Computed properties of Mg8SnSi3O16 (Pm)

This crystal was built from Mg2SiO4 (Pnma) by replacing 25% of the Si by Ge in an ordered pattern, then replacing Ge by Sn.

We optimised the atoms and lattice with plane-wave r2SCAN in VASP, keeping the symmetry. We then ran the hybrid HSE06 (VASP) on the result. For comparison we relaxed it with PBEsol (VASP).

Computing times, on virtual CPUs of a shared Intel Xeon server
Method | k-points | One run
r2SCAN (VASP) | 2×4×5 | 3.1 min on 4 CPUs
PBEsol (VASP) | 2×4×5 | 3.2 min on 2 CPUs
revTPSS (VASP) | 2×4×5 | 12 min on 1 CPU
mTASK (VASP) | 2×4×5 | 45 min on 1 CPU
DD-r2SCANH (VASP) | 1×2×3 | 9.6 min on 2 CPUs
HSE06 (VASP) | 1×2×3 | 6.4 min on 2 CPUs
HSE06+BSE (VASP) | 2×4×4 | 26 min on 16 CPUs
One run is the wall time to compute the 28-atom cell from scratch, at fixed geometry with those k-points, plus any analysis of its bands, orbitals and charges, which differs between methods. One run of DD-r2SCANH (VASP) leaves out the run for its permittivity. The time of a method with +BSE in its name includes its semilocal bands and screening, but not the run whose gap it borrows.

Optical values are for the mean permittivity over polarisations, from direct transitions, broadened by 0.1 eV or more, and lack excitons, local fields and phonons. They have a k-mesh of their own (4×6×8), which can leave them a few per cent off. For HSE06 they come from its own bands, often on a coarser mesh. The onset of absorption is not the band gap. In tests on known crystals, it was typically 23% too low in PBEsol and 8% too low in r2SCAN, but 9% too high with the hybrid HSE06.

Monoclinic, Pm (No. 6), with a = 4.863 Å, b = 5.997 Å, c = 10.242 Å, β = 90.1°
O 1b (0.222, 1/2, 0.4471), 1a (0.772, 0, 0.5546), 1a (0.716, 0, 0.0518), 1b (0.259, 1/2, 0.9272), 1b (0.842, 1/2, 0.0931), 1a (0.239, 0, 0.9040), 1a (0.255, 0, 0.4155), 1b (0.736, 1/2, 0.5907), 2c (0.769, 0.218, 0.3399), 2c (0.220, 0.282, 0.6607), 2c (0.252, 0.252, 0.1720), 2c (0.721, 0.218, 0.8367)
Mg 2c (0.495, 0.249, 0.5014), 2c (0.011, 0.244, 0.9952), 1b (0.998, 1/2, 0.2814), 1a (0.008, 0, 0.7204), 1a (0.489, 0, 0.2289), 1b (0.508, 1/2, 0.7714)
Sn 1b (0.454, 1/2, 0.0966)
Si 1a (0.574, 0, 0.9041), 1a (0.921, 0, 0.4083), 1b (0.071, 1/2, 0.5931)

Property | r2SCAN | HSE06 | PBEsol
Band gap (eV) | 4.23 | 5.37 | 3.45
Formation energy (eV/atom) | −2.921 | n/a | −2.736
Volume per atom (Å³) | 10.67 | n/a | 10.75
Onset of strong absorption (10 per μm), in eV | 4.78 | 5.84 | 4.12

In r2SCAN the gap is direct; the valence edge is mainly O p; the conduction edge is mainly O p, O s and Sn s. The hybrid DD-r2SCANH in the program VASP disagrees on the band gap, giving 7.24 eV. Excitons were added by the Bethe-Salpeter equation (HSE06+BSE, in VASP), on PBEsol bands moved rigidly to the gap of HSE06. In tests, such excitons' binding energies lay up to 35% above those of published calculations. The ions are held still. In a polar crystal their screening weakens the real binding, at times severalfold if it is well under 1 eV. The equation's k-mesh and limited bands can put its refractive index 5% off, or 10% near the absorption edge. HSE06's gap is often 1 to 3 eV too narrow in a wide-gap crystal, and about 1 eV in a thin film, which puts the excitons too low by as much, and an index up to 15% too high. In HSE06+BSE, the lowest direct exciton's binding energy is 1.10 eV, the lowest bright exciton's energy is 4.40 eV, the onset of strong absorption is 4.35 eV and the mean refractive index at 589 nm is 1.79. The binding energy counts from the smallest direct gap, and that exciton is dark or weak.